Computed properties of Si2Sb2Te3S3 (P1)

Si2Sb2Te3S3 was modelled from SiSbTe3 (R-3) by replacing 50% of the Te by S in an ordered pattern.

How was it computed?
Structure relaxed by rev-vdW-DF2 in the program VASP. Also run on that structure: the hybrid HSE06+D3(BJ) (VASP).

Computing times, on virtual CPUs of a shared Intel Xeon server
Method | k-points | One run
rev-vdW-DF2 (VASP) | 4×4×4 | 3.3 min on 6 CPUs
r2SCAN+D3(BJ) (VASP) | 4×4×4 | 4.5 min on 2 CPUs
LMBJ (VASP) | 4×4×4 | 22 min on 1 CPU
HSEsol (VASP) | 2×2×2 | 3.4 min on 2 CPUs
HSE06+D3(BJ) (VASP) | 2×2×2 | 3.6 min on 2 CPUs
One run is the wall time to compute the 10-atom cell from scratch, at fixed geometry with those k-points, plus any analysis of its bands, orbitals and charges, which differs between methods.

Spin-orbit coupling is left out of the properties listed below, though the crystal holds Sb and Te. The formation energy's elemental references include the S8 molecule. Optical values are for the mean permittivity over polarisations, from direct transitions, broadened by 0.1 eV or more, and lack excitons, local fields and phonons. They have a k-mesh of their own (6×6×6), which can leave them a few per cent off. For HSE06+D3(BJ) they come from its own bands, often on a coarser mesh. The onset of absorption is not the band gap. In tests on known crystals, it was typically 23% too low in PBEsol and 8% too low in r2SCAN, but 9% too high with the hybrid HSE06.

Where are the atoms?
data_Si2Sb2Te3S3
_symmetry_space_group_name_H-M 'P1'
_symmetry_Int_Tables_number 1
_cell_length_a 6.799
_cell_length_b 6.801
_cell_length_c 7.938
_cell_angle_alpha 112.6
_cell_angle_beta 92.1
_cell_angle_gamma 119.99
loop_
_atom_site_label
_atom_site_fract_x
_atom_site_fract_y
_atom_site_fract_z
Si1 0.5761 0.1188 0.6621
Si2 0.4583 0.9129 0.3348
Sb1 0.8238 0.6535 0.4927
Sb2 0.1561 0.3198 0.4911
S1 0.4221 0.1661 0.2548
Te1 0.5945 0.8386 0.7926
S2 0.7273 0.8449 0.2545
Te2 0.2685 0.1867 0.7939
Te3 0.0599 0.4863 0.1958
S3 0.9134 0.4723 0.7277

What is known of its stability?
At 0 K, the machine-learned potential SevenNet-l3i5+D3(BJ) finds no imaginary vibration in a supercell of 80 atoms. Its rev-vdW-DF2 energy of mixing from SiSbTe3 and SiSbS3 in the R-3 structure is +20 meV/atom.

What does the calculation predict?
Property | Method and value
Band gap (eV) | rev-vdW-DF2 gives 0.63, HSE06+D3(BJ) gives 1.13
Formation energy (eV/atom) | rev-vdW-DF2 gives −0.282
Volume per atom (Å³) | rev-vdW-DF2 gives 28.13
Onset of strong absorption (10 per μm), in eV | rev-vdW-DF2 gives 1.50, HSE06+D3(BJ) gives 1.97

In rev-vdW-DF2 the gap is direct; the valence edge is mainly Te p and S p.